Relaxed structures: Ti3Se4

In Ti3Se4, one Ti atom in 12 was replaced by Nb, Ag or W. All runs used one cell of 28 atoms, in which the atoms and the lattice relaxed.

Nb substituting for Ti in Ti3Se4 (P63/m), 1 in 12, relaxed in r2SCAN:
28
Lattice="0 0 7.1741 4.986 8.6043 0 -4.8944 8.5514 0" pbc="T T T"
Se 0.035 5.754 0.897
Se 1.74 8.993 0.897
Ti -0.715 9.707 0.897
Se -2.904 11.179 0.897
Ti 1.945 11.651 0.897
Ti -1.051 12.95 0.897
Se 1.32 14.135 0.897
Se -1.234 3.017 2.689
Ti 1.122 4.214 2.689
Ti -1.846 5.503 2.676
Se 2.975 5.974 2.697
Ti 0.771 7.499 2.742
Se -1.698 8.143 2.665
Se 0.082 11.443 2.673
Se 0.008 5.727 4.484
Se 1.866 8.978 4.484
Nb -0.643 9.658 4.484
Se -2.902 11.18 4.484
Ti 1.928 11.63 4.484
Ti -1.024 12.926 4.484
Se 1.336 14.126 4.484
Ti 0.771 7.499 6.225
Se -1.234 3.017 6.278
Ti 1.122 4.214 6.278
Ti -1.846 5.503 6.292
Se 2.975 5.974 6.271
Se -1.698 8.143 6.303
Se 0.082 11.443 6.295

Nb substituting for Ti in Ti3Se4 (P63/m), 1 in 12, relaxed in PBEsol:
28
Lattice="0 0 7.0013 4.9279 8.514 0 -4.8632 8.4766 0" pbc="T T T"
Se 0.024 5.688 0.875
Se 1.745 8.936 0.875
Ti -0.707 9.596 0.875
Se -2.883 11.033 0.875
Ti 1.923 11.557 0.875
Ti -1.087 12.831 0.875
Se 1.251 14.009 0.875
Se -1.187 2.976 2.625
Ti 1.138 4.171 2.624
Ti -1.851 5.427 2.615
Se 2.934 5.961 2.63
Se -1.716 8.034 2.598
Se 0.062 11.342 2.609
Ti 0.746 7.429 2.657
Se 0.004 5.668 4.376
Se 1.837 8.917 4.376
Nb -0.663 9.565 4.376
Se -2.892 11.034 4.376
Ti 1.911 11.541 4.376
Ti -1.072 12.811 4.376
Se 1.262 14.001 4.376
Se -1.187 2.976 6.127
Ti 1.138 4.171 6.128
Ti -1.851 5.427 6.137
Se 2.934 5.961 6.122
Ti 0.746 7.429 6.094
Se 0.062 11.342 6.142
Se -1.716 8.034 6.154

Ag substituting for Ti in Ti3Se4 (P63/m), 1 in 12, relaxed in r2SCAN:
28
Lattice="0 0 7.3009 4.9201 8.6548 0 -4.908 8.6477 0" pbc="T T T"
Se 0.03 5.771 0.913
Se 1.695 9.09 0.913
Ti -0.771 9.774 0.913
Se -2.948 11.335 0.913
Ti 1.856 11.773 0.913
Ti -1.067 13.079 0.913
Se 1.289 14.251 0.913
Se -1.721 8.133 2.561
Se -1.261 3.076 2.746
Ti 1.091 4.286 2.743
Ti -1.839 5.569 2.739
Se 2.983 6.015 2.724
Ti 0.77 7.544 2.723
Se 0.005 11.545 2.705
Se 0.01 5.835 4.563
Se 1.804 9.017 4.563
Ag -0.851 9.501 4.563
Se -2.996 11.392 4.563
Ti 1.849 11.759 4.563
Ti -1.071 13.073 4.563
Se 1.281 14.253 4.563
Se -1.261 3.076 6.38
Ti 1.091 4.286 6.383
Ti -1.839 5.569 6.387
Se 2.983 6.015 6.402
Ti 0.77 7.544 6.403
Se 0.005 11.545 6.421
Se -1.721 8.133 6.565

Ag substituting for Ti in Ti3Se4 (P63/m), 1 in 12, relaxed in PBEsol:
28
Lattice="0 0 7.1215 4.8755 8.5468 0 -4.8672 8.5419 0" pbc="T T T"
Se 0.026 5.693 0.89
Se 1.691 9.01 0.89
Ti -0.762 9.663 0.89
Se -2.919 11.148 0.89
Ti 1.851 11.647 0.89
Ti -1.09 12.916 0.89
Se 1.234 14.09 0.89
Se -1.746 8.011 2.492
Se -1.201 3.017 2.676
Ti 1.118 4.228 2.679
Ti -1.839 5.473 2.677
Se 2.946 5.994 2.655
Ti 0.74 7.462 2.658
Se 0.002 11.406 2.656
Se 0.01 5.754 4.451
Se 1.81 8.941 4.451
Ag -0.798 9.341 4.451
Se -2.953 11.188 4.451
Ti 1.869 11.643 4.451
Ti -1.11 12.932 4.451
Se 1.221 14.096 4.451
Se -1.201 3.017 6.226
Ti 1.118 4.228 6.223
Ti -1.839 5.473 6.225
Se 2.946 5.994 6.247
Ti 0.74 7.462 6.244
Se 0.002 11.406 6.246
Se -1.746 8.011 6.41

W substituting for Ti in Ti3Se4 (P63/m), 1 in 12, relaxed in r2SCAN:
28
Lattice="0 0 7.153 5.0272 8.5684 0 -4.8453 8.4632 0" pbc="T T T"
Se 0.053 5.736 0.894
Se 1.795 8.917 0.894
Ti -0.664 9.614 0.894
Se -2.846 11.063 0.894
Ti 2.017 11.564 0.894
Ti -0.993 12.834 0.894
Se 1.377 14.049 0.894
Se -1.199 2.975 2.685
Ti 1.156 4.174 2.685
Ti -1.827 5.446 2.674
Se 2.987 5.948 2.688
Se -1.689 8.129 2.688
Se 0.157 11.333 2.676
Ti 0.767 7.51 2.776
Se 0.025 5.685 4.471
Se 1.951 8.924 4.471
W -0.527 9.536 4.471
Se -2.786 11.049 4.471
Ti 1.99 11.566 4.471
Ti -0.942 12.819 4.471
Se 1.393 14.056 4.471
Ti 0.767 7.51 6.165
Se -1.199 2.975 6.256
Ti 1.156 4.174 6.257
Ti -1.827 5.446 6.268
Se 2.987 5.948 6.253
Se -1.689 8.129 6.254
Se 0.157 11.333 6.265

W substituting for Ti in Ti3Se4 (P63/m), 1 in 12, relaxed in PBEsol:
28
Lattice="0 0 6.9751 4.9649 8.4764 0 -4.8261 8.3963 0" pbc="T T T"
Se 0.04 5.665 0.872
Se 1.788 8.866 0.872
Ti -0.662 9.522 0.872
Se -2.835 10.922 0.872
Ti 1.984 11.474 0.872
Ti -1.042 12.722 0.872
Se 1.297 13.926 0.872
Se -1.157 2.936 2.618
Ti 1.17 4.134 2.619
Ti -1.838 5.374 2.609
Se 2.945 5.939 2.619
Se -1.704 8.019 2.615
Se 0.125 11.249 2.609
Ti 0.743 7.418 2.68
Se 0.015 5.622 4.359
Se 1.896 8.862 4.359
W -0.569 9.472 4.359
Se -2.796 10.906 4.359
Ti 1.965 11.477 4.359
Ti -1.013 12.71 4.359
Se 1.307 13.931 4.359
Ti 0.743 7.418 6.038
Se -1.157 2.936 6.101
Ti 1.17 4.134 6.1
Ti -1.838 5.374 6.11
Se 2.945 5.939 6.1
Se -1.704 8.019 6.104
Se 0.125 11.249 6.11
